Relaxed structures: Sc6IrCo5

Films of Sc6IrCo5 with (010) faces were cut to different thicknesses. Each has the bulk's composition, and bare surfaces. Indices refer to the conventional cell of the ordered crystal (Cmmm). On the cubic axes of the simpler crystal in which Co and Ir aren't told apart, (010) is of the type {110}. The in-plane lattice was held at the bulk's, and all atoms relaxed.

Sc6IrCo5 (Cmmm), spin-polarized, relaxed in r2SCAN:
{"group": "Cmmm", "cell": {"a": 4.464, "b": 13.389, "c": 6.306}, "sites": [["Co", "2b", 0, 0.5, 0], ["Co", "4i", 0, 0.1661, 0], ["Co", "4j", 0, 0.1669, 0.5], ["Ir", "2c", 0, 0.5, 0.5], ["Sc", "4k", 0, 0, 0.2466], ["Sc", "8n", 0, 0.3317, 0.2487]]}

The (010) surface of Sc6IrCo5 (Cmmm), 6.6 Å film, spin-polarized, relaxed in r2SCAN:
12
Lattice="6.3058 0 0 0 4.4644 0 0 0 17.4359" pbc="T T F"
Sc 1.571 0 6.482
Sc 4.735 0 6.482
Co 0 2.232 6.605
Co 3.153 2.232 6.613
Co 0 0 8.718
Ir 3.153 0 8.718
Sc 1.549 2.232 8.718
Sc 4.756 2.232 8.718
Co 0 2.232 10.831
Co 3.153 2.232 10.823
Sc 1.571 0 10.954
Sc 4.735 0 10.954

The (010) surface of Sc6IrCo5 (Cmmm), 6.6 Å film, spin-polarized, relaxed in PBEsol:
12
Lattice="6.1886 0 0 0 4.3823 0 0 0 17.4359" pbc="T T F"
Sc 1.541 0 6.47
Sc 4.648 0 6.47
Co 0 2.191 6.698
Co 3.094 2.191 6.716
Co 0 0 8.718
Ir 3.094 0 8.718
Sc 1.511 2.191 8.718
Sc 4.677 2.191 8.718
Co 0 2.191 10.738
Co 3.094 2.191 10.719
Sc 1.541 0 10.966
Sc 4.648 0 10.966

The (010) surface of Sc6IrCo5 (Cmmm), 13.1 Å film, spin-polarized, relaxed in r2SCAN:
24
Lattice="6.3058 0 0 0 4.4644 0 0 0 24.0035" pbc="T T F"
Sc 1.561 0 6.436
Sc 4.744 0 6.436
Co 0 2.232 6.555
Co 3.153 2.232 6.555
Co 0 0 8.619
Ir 3.153 0 8.637
Sc 1.552 2.232 8.678
Sc 4.754 2.232 8.678
Sc 1.564 0 10.91
Sc 4.742 0 10.91
Co 0 2.232 10.897
Co 3.153 2.232 10.904
Co 0 0 13.107
Co 3.153 0 13.099
Sc 1.564 2.232 13.094
Sc 4.742 2.232 13.094
Sc 1.552 0 15.325
Sc 4.754 0 15.325
Co 0 2.232 15.384
Ir 3.153 2.232 15.367
Co 0 0 17.449
Co 3.153 0 17.448
Sc 1.561 2.232 17.567
Sc 4.744 2.232 17.567

The (010) surface of Sc6IrCo5 (Cmmm), 13.1 Å film, spin-polarized, relaxed in PBEsol:
24
Lattice="6.1886 0 0 0 4.3823 0 0 0 24.0035" pbc="T T F"
Sc 1.539 0 6.46
Sc 4.65 0 6.46
Co 0 2.191 6.747
Co 3.094 2.191 6.754
Co 0 0 8.668
Ir 3.094 0 8.687
Sc 1.514 2.191 8.724
Sc 4.675 2.191 8.724
Sc 1.534 0 10.925
Sc 4.654 0 10.925
Co 0 2.191 10.934
Co 3.094 2.191 10.934
Co 0 0 13.069
Co 3.094 0 13.07
Sc 1.534 2.191 13.079
Sc 4.654 2.191 13.079
Sc 1.514 0 15.279
Sc 4.675 0 15.279
Co 0 2.191 15.335
Ir 3.094 2.191 15.317
Co 3.094 0 17.249
Co 0 0 17.257
Sc 1.539 2.191 17.543
Sc 4.65 2.191 17.543

The (010) surface of Sc6IrCo5 (Cmmm), 19.7 Å film, spin-polarized, relaxed in r2SCAN:
36
Lattice="6.3058 0 0 0 4.4644 0 0 0 30.571" pbc="T T F"
Sc 1.566 0 6.372
Sc 4.74 0 6.372
Co 0 2.232 6.496
Co 3.153 2.232 6.496
Co 0 0 8.556
Ir 3.153 0 8.574
Sc 1.552 2.232 8.616
Sc 4.754 2.232 8.616
Sc 1.565 0 10.849
Sc 4.741 0 10.849
Co 0 2.232 10.829
Co 3.153 2.232 10.835
Co 3.153 0 13.045
Sc 1.567 2.232 13.035
Sc 4.739 2.232 13.035
Co 0 0 13.056
Sc 1.554 0 15.286
Sc 4.752 0 15.286
Co 0 2.232 15.286
Ir 3.153 2.232 15.286
Co 0 0 17.515
Co 3.153 0 17.526
Sc 1.567 2.232 17.536
Sc 4.739 2.232 17.536
Sc 1.565 0 19.722
Sc 4.741 0 19.722
Co 0 2.232 19.742
Co 3.153 2.232 19.736
Co 0 0 22.015
Ir 3.153 0 21.997
Sc 1.552 2.232 21.955
Sc 4.754 2.232 21.955
Co 0 2.232 24.075
Co 3.153 2.232 24.075
Sc 1.566 0 24.199
Sc 4.74 0 24.199

The (010) surface of Sc6IrCo5 (Cmmm), 19.7 Å film, spin-polarized, relaxed in PBEsol:
36
Lattice="6.1886 0 0 0 4.3823 0 0 0 30.571" pbc="T T F"
Sc 1.539 0 6.459
Sc 4.649 0 6.459
Co 0 2.191 6.742
Co 3.094 2.191 6.749
Co 0 0 8.677
Ir 3.094 0 8.691
Sc 1.514 2.191 8.72
Sc 4.675 2.191 8.72
Sc 1.535 0 10.921
Sc 4.654 0 10.921
Co 0 2.191 10.93
Co 3.094 2.191 10.929
Co 0 0 13.098
Co 3.094 0 13.095
Sc 1.534 2.191 13.065
Sc 4.655 2.191 13.065
Sc 1.516 0 15.286
Sc 4.672 0 15.286
Co 0 2.191 15.286
Ir 3.094 2.191 15.286
Co 0 0 17.473
Co 3.094 0 17.476
Sc 1.534 2.191 17.506
Sc 4.655 2.191 17.506
Co 0 2.191 19.641
Co 3.094 2.191 19.642
Sc 1.535 0 19.65
Sc 4.654 0 19.65
Co 0 0 21.894
Ir 3.094 0 21.88
Sc 1.514 2.191 21.851
Sc 4.675 2.191 21.851
Co 0 2.191 23.829
Co 3.094 2.191 23.822
Sc 1.539 0 24.112
Sc 4.649 0 24.112
